Relaxed structures: Sn5S6Te4

Biaxial strain was applied to Sn5S6Te4 in the (0001) plane. Positive strain is tensile. Indices refer to the conventional cell of the ordered crystal (P3m1). The atoms and the rest of the lattice relaxed, so that the only stress is the imposed one.

Sn5S6Te4 (P3m1), -1.6% biaxial strain in the (0001) plane, relaxed in r2SCAN+D3(BJ) (VASP):
{"group": "P3m1", "cell": {"a": 3.769, "c": 31.837}, "sites": [["S", "1b", "1/3", "2/3", 0.4658], ["S", "1b", "1/3", "2/3", 0.6473], ["S", "1c", "2/3", "1/3", 0.1486], ["S", "1c", "2/3", "1/3", 0.5578], ["S", "1c", "2/3", "1/3", 0.7392], ["S", "1c", "2/3", "1/3", 0.9437], ["Sn", "1a", 0, 0, 0.194], ["Sn", "1a", 0, 0, 0.4209], ["Sn", "1a", 0, 0, 0.6025], ["Sn", "1a", 0, 0, 0.7842], ["Sn", "1a", 0, 0, 0.9891], ["Te", "1b", "1/3", "2/3", 0.0485], ["Te", "1b", "1/3", "2/3", 0.2534], ["Te", "1b", "1/3", "2/3", 0.8439], ["Te", "1c", "2/3", "1/3", 0.3611]]}

Sn5S6Te4 (P3m1), -1.6% biaxial strain in the (0001) plane, relaxed in rev-vdW-DF2 (VASP):
{"group": "P3m1", "cell": {"a": 3.767, "c": 31.425}, "sites": [["S", "1b", "1/3", "2/3", 0.4666], ["S", "1b", "1/3", "2/3", 0.6484], ["S", "1c", "2/3", "1/3", 0.1459], ["S", "1c", "2/3", "1/3", 0.5554], ["S", "1c", "2/3", "1/3", 0.7376], ["S", "1c", "2/3", "1/3", 0.9421], ["Sn", "1a", 0, 0, 0.1933], ["Sn", "1a", 0, 0, 0.4201], ["Sn", "1a", 0, 0, 0.6019], ["Sn", "1a", 0, 0, 0.7842], ["Sn", "1a", 0, 0, 0.9895], ["Te", "1b", "1/3", "2/3", 0.0534], ["Te", "1b", "1/3", "2/3", 0.2583], ["Te", "1b", "1/3", "2/3", 0.8478], ["Te", "1c", "2/3", "1/3", 0.3554]]}

Sn5S6Te4 (P3m1), -0.8% biaxial strain in the (0001) plane, relaxed in r2SCAN+D3(BJ) (VASP):
{"group": "P3m1", "cell": {"a": 3.8, "c": 31.607}, "sites": [["S", "1b", "1/3", "2/3", 0.466], ["S", "1b", "1/3", "2/3", 0.6471], ["S", "1c", "2/3", "1/3", 0.1487], ["S", "1c", "2/3", "1/3", 0.5577], ["S", "1c", "2/3", "1/3", 0.739], ["S", "1c", "2/3", "1/3", 0.9438], ["Sn", "1a", 0, 0, 0.1942], ["Sn", "1a", 0, 0, 0.421], ["Sn", "1a", 0, 0, 0.6024], ["Sn", "1a", 0, 0, 0.7841], ["Sn", "1a", 0, 0, 0.9893], ["Te", "1b", "1/3", "2/3", 0.0484], ["Te", "1b", "1/3", "2/3", 0.2533], ["Te", "1b", "1/3", "2/3", 0.8436], ["Te", "1c", "2/3", "1/3", 0.3615]]}

Sn5S6Te4 (P3m1), -0.8% biaxial strain in the (0001) plane, relaxed in rev-vdW-DF2 (VASP):
{"group": "P3m1", "cell": {"a": 3.798, "c": 31.25}, "sites": [["S", "1b", "1/3", "2/3", 0.4674], ["S", "1b", "1/3", "2/3", 0.6483], ["S", "1c", "2/3", "1/3", 0.1462], ["S", "1c", "2/3", "1/3", 0.5555], ["S", "1c", "2/3", "1/3", 0.7372], ["S", "1c", "2/3", "1/3", 0.9422], ["Sn", "1a", 0, 0, 0.1935], ["Sn", "1a", 0, 0, 0.4209], ["Sn", "1a", 0, 0, 0.6019], ["Sn", "1a", 0, 0, 0.7837], ["Sn", "1a", 0, 0, 0.9895], ["Te", "1b", "1/3", "2/3", 0.0525], ["Te", "1b", "1/3", "2/3", 0.2576], ["Te", "1b", "1/3", "2/3", 0.8466], ["Te", "1c", "2/3", "1/3", 0.357]]}

Sn5S6Te4 (P3m1), +0.8% biaxial strain in the (0001) plane, relaxed in r2SCAN+D3(BJ) (VASP):
{"group": "P3m1", "cell": {"a": 3.861, "c": 31.101}, "sites": [["S", "1b", "1/3", "2/3", 0.4668], ["S", "1b", "1/3", "2/3", 0.6474], ["S", "1c", "2/3", "1/3", 0.1482], ["S", "1c", "2/3", "1/3", 0.5581], ["S", "1c", "2/3", "1/3", 0.7385], ["S", "1c", "2/3", "1/3", 0.9433], ["Sn", "1a", 0, 0, 0.1939], ["Sn", "1a", 0, 0, 0.4216], ["Sn", "1a", 0, 0, 0.6028], ["Sn", "1a", 0, 0, 0.7839], ["Sn", "1a", 0, 0, 0.9891], ["Te", "1b", "1/3", "2/3", 0.048], ["Te", "1b", "1/3", "2/3", 0.253], ["Te", "1b", "1/3", "2/3", 0.843], ["Te", "1c", "2/3", "1/3", 0.3623]]}

Sn5S6Te4 (P3m1), +0.8% biaxial strain in the (0001) plane, relaxed in rev-vdW-DF2 (VASP):
{"group": "P3m1", "cell": {"a": 3.859, "c": 30.726}, "sites": [["S", "1b", "1/3", "2/3", 0.4684], ["S", "1b", "1/3", "2/3", 0.6486], ["S", "1c", "2/3", "1/3", 0.1463], ["S", "1c", "2/3", "1/3", 0.5557], ["S", "1c", "2/3", "1/3", 0.7361], ["S", "1c", "2/3", "1/3", 0.9418], ["Sn", "1a", 0, 0, 0.1938], ["Sn", "1a", 0, 0, 0.4217], ["Sn", "1a", 0, 0, 0.6022], ["Sn", "1a", 0, 0, 0.7829], ["Sn", "1a", 0, 0, 0.9893], ["Te", "1b", "1/3", "2/3", 0.0521], ["Te", "1b", "1/3", "2/3", 0.2575], ["Te", "1b", "1/3", "2/3", 0.8456], ["Te", "1c", "2/3", "1/3", 0.3581]]}

Sn5S6Te4 (P3m1), +1.6% biaxial strain in the (0001) plane, relaxed in r2SCAN+D3(BJ) (VASP):
{"group": "P3m1", "cell": {"a": 3.892, "c": 30.82}, "sites": [["S", "1b", "1/3", "2/3", 0.4675], ["S", "1b", "1/3", "2/3", 0.6474], ["S", "1c", "2/3", "1/3", 0.1482], ["S", "1c", "2/3", "1/3", 0.558], ["S", "1c", "2/3", "1/3", 0.7379], ["S", "1c", "2/3", "1/3", 0.9431], ["Sn", "1a", 0, 0, 0.194], ["Sn", "1a", 0, 0, 0.4222], ["Sn", "1a", 0, 0, 0.6027], ["Sn", "1a", 0, 0, 0.7835], ["Sn", "1a", 0, 0, 0.9891], ["Te", "1b", "1/3", "2/3", 0.0479], ["Te", "1b", "1/3", "2/3", 0.253], ["Te", "1b", "1/3", "2/3", 0.8425], ["Te", "1c", "2/3", "1/3", 0.3629]]}

Sn5S6Te4 (P3m1), +1.6% biaxial strain in the (0001) plane, relaxed in rev-vdW-DF2 (VASP):
{"group": "P3m1", "cell": {"a": 3.889, "c": 30.398}, "sites": [["S", "1b", "1/3", "2/3", 0.4689], ["S", "1b", "1/3", "2/3", 0.6487], ["S", "1c", "2/3", "1/3", 0.1463], ["S", "1c", "2/3", "1/3", 0.5556], ["S", "1c", "2/3", "1/3", 0.7354], ["S", "1c", "2/3", "1/3", 0.9415], ["Sn", "1a", 0, 0, 0.1942], ["Sn", "1a", 0, 0, 0.422], ["Sn", "1a", 0, 0, 0.6022], ["Sn", "1a", 0, 0, 0.7825], ["Sn", "1a", 0, 0, 0.9893], ["Te", "1b", "1/3", "2/3", 0.052], ["Te", "1b", "1/3", "2/3", 0.2576], ["Te", "1b", "1/3", "2/3", 0.8453], ["Te", "1c", "2/3", "1/3", 0.3584]]}

Sn5S6Te4 (P3m1), +1.6% biaxial strain in the (0001) plane, other dimensions held, relaxed in r2SCAN+D3(BJ) (VASP):
{"group": "P3m1", "cell": {"a": 3.892, "c": 31.359}, "sites": [["S", "1b", "1/3", "2/3", 0.4666], ["S", "1b", "1/3", "2/3", 0.6468], ["S", "1c", "2/3", "1/3", 0.1489], ["S", "1c", "2/3", "1/3", 0.5588], ["S", "1c", "2/3", "1/3", 0.7389], ["S", "1c", "2/3", "1/3", 0.9438], ["Sn", "1a", 0, 0, 0.1941], ["Sn", "1a", 0, 0, 0.4219], ["Sn", "1a", 0, 0, 0.6028], ["Sn", "1a", 0, 0, 0.7837], ["Sn", "1a", 0, 0, 0.9891], ["Te", "1b", "1/3", "2/3", 0.047], ["Te", "1b", "1/3", "2/3", 0.2521], ["Te", "1b", "1/3", "2/3", 0.8419], ["Te", "1c", "2/3", "1/3", 0.3636]]}

Sn5S6Te4 (P3m1), +1.6% biaxial strain in the (0001) plane, other dimensions held, relaxed in rev-vdW-DF2 (VASP):
{"group": "P3m1", "cell": {"a": 3.889, "c": 31.015}, "sites": [["S", "1b", "1/3", "2/3", 0.4683], ["S", "1b", "1/3", "2/3", 0.6477], ["S", "1c", "2/3", "1/3", 0.1471], ["S", "1c", "2/3", "1/3", 0.5563], ["S", "1c", "2/3", "1/3", 0.7367], ["S", "1c", "2/3", "1/3", 0.9424], ["Sn", "1a", 0, 0, 0.1939], ["Sn", "1a", 0, 0, 0.4223], ["Sn", "1a", 0, 0, 0.602], ["Sn", "1a", 0, 0, 0.7829], ["Sn", "1a", 0, 0, 0.9892], ["Te", "1b", "1/3", "2/3", 0.0507], ["Te", "1b", "1/3", "2/3", 0.2557], ["Te", "1b", "1/3", "2/3", 0.8446], ["Te", "1c", "2/3", "1/3", 0.3602]]}
